Relaxed structures: W4SeTe7

A uniaxial stress strained W4SeTe7 along [1-100]. Positive strain is tensile. The atoms and the rest of the lattice relaxed, so that the only stress is the imposed one.

W4SeTe7 (P3m1), -1% uniaxial strain along [1-100], relaxed in rev-vdW-DF2 (VASP):
{"group": "Cm", "cell": {"a": 6.011, "b": 3.512, "c": 28.035, "beta": 90.0}, "sites": [["Se", "2a", 0.4987, 0.5, 0.8115], ["Te", "2a", 0.3344, 0, 0.0572], ["Te", "2a", 0.3344, 0, 0.1885], ["Te", "2a", 0.3345, 0, 0.5637], ["Te", "2a", 0.3345, 0, 0.695], ["Te", "2a", 0.4987, 0.5, 0.9348], ["Te", "2a", 0.4991, 0.5, 0.3105], ["Te", "2a", 0.4991, 0.5, 0.4418], ["W", "2a", 0, 0, 0.1228], ["W", "2a", 0.0002, 0, 0.6293], ["W", "2a", 0.3329, 0, 0.8688], ["W", "2a", 0.3334, 0, 0.3761]]}

W4SeTe7 (P3m1), -2% uniaxial strain along [1-100], relaxed in rev-vdW-DF2 (VASP):
{"group": "Cm", "cell": {"a": 5.95, "b": 3.519, "c": 28.088, "beta": 90.01}, "sites": [["Se", "2a", 0.4975, 0.5, 0.8114], ["Te", "2a", 0.3355, 0, 0.0571], ["Te", "2a", 0.3356, 0, 0.5636], ["Te", "2a", 0.3356, 0, 0.1886], ["Te", "2a", 0.3356, 0, 0.6951], ["Te", "2a", 0.4976, 0.5, 0.9349], ["Te", "2a", 0.498, 0.5, 0.3104], ["Te", "2a", 0.4981, 0.5, 0.4419], ["W", "2a", 0.0001, 0, 0.1228], ["W", "2a", 0.0002, 0, 0.6293], ["W", "2a", 0.3327, 0, 0.8688], ["W", "2a", 0.3335, 0, 0.3761]]}

W4SeTe7 (P3m1), -3% uniaxial strain along [1-100], relaxed in rev-vdW-DF2 (VASP):
{"group": "Cm", "cell": {"a": 5.89, "b": 3.527, "c": 28.138, "beta": 90.01}, "sites": [["Se", "2a", 0.496, 0.5, 0.8113], ["Te", "2a", 0.3361, 0, 0.0571], ["Te", "2a", 0.3363, 0, 0.1887], ["Te", "2a", 0.337, 0, 0.5635], ["Te", "2a", 0.3371, 0, 0.6951], ["Te", "2a", 0.4962, 0.5, 0.935], ["Te", "2a", 0.4973, 0.5, 0.3103], ["Te", "2a", 0.4975, 0.5, 0.4419], ["W", "2a", 0.0005, 0, 0.6293], ["W", "2a", 0.3323, 0, 0.8688], ["W", "2a", 0.334, 0, 0.3761], ["W", "2a", 0.4996, 0.5, 0.1228]]}

W4SeTe7 (P3m1), -3% uniaxial strain along [1-100], other dimensions held, relaxed in rev-vdW-DF2 (VASP):
{"group": "Cm", "cell": {"a": 5.89, "b": 3.506, "c": 27.977, "beta": 90.0}, "sites": [["Se", "2a", 0.4967, 0.5, 0.8109], ["Te", "2a", 0.3358, 0, 0.0565], ["Te", "2a", 0.3358, 0, 0.1891], ["Te", "2a", 0.3364, 0, 0.6957], ["Te", "2a", 0.3365, 0, 0.5631], ["Te", "2a", 0.4968, 0.5, 0.9354], ["Te", "2a", 0.4978, 0.5, 0.3098], ["Te", "2a", 0.4978, 0.5, 0.4424], ["W", "2a", 0.0004, 0, 0.6293], ["W", "2a", 0.3325, 0, 0.8688], ["W", "2a", 0.3338, 0, 0.3761], ["W", "2a", 0.4998, 0.5, 0.1228]]}
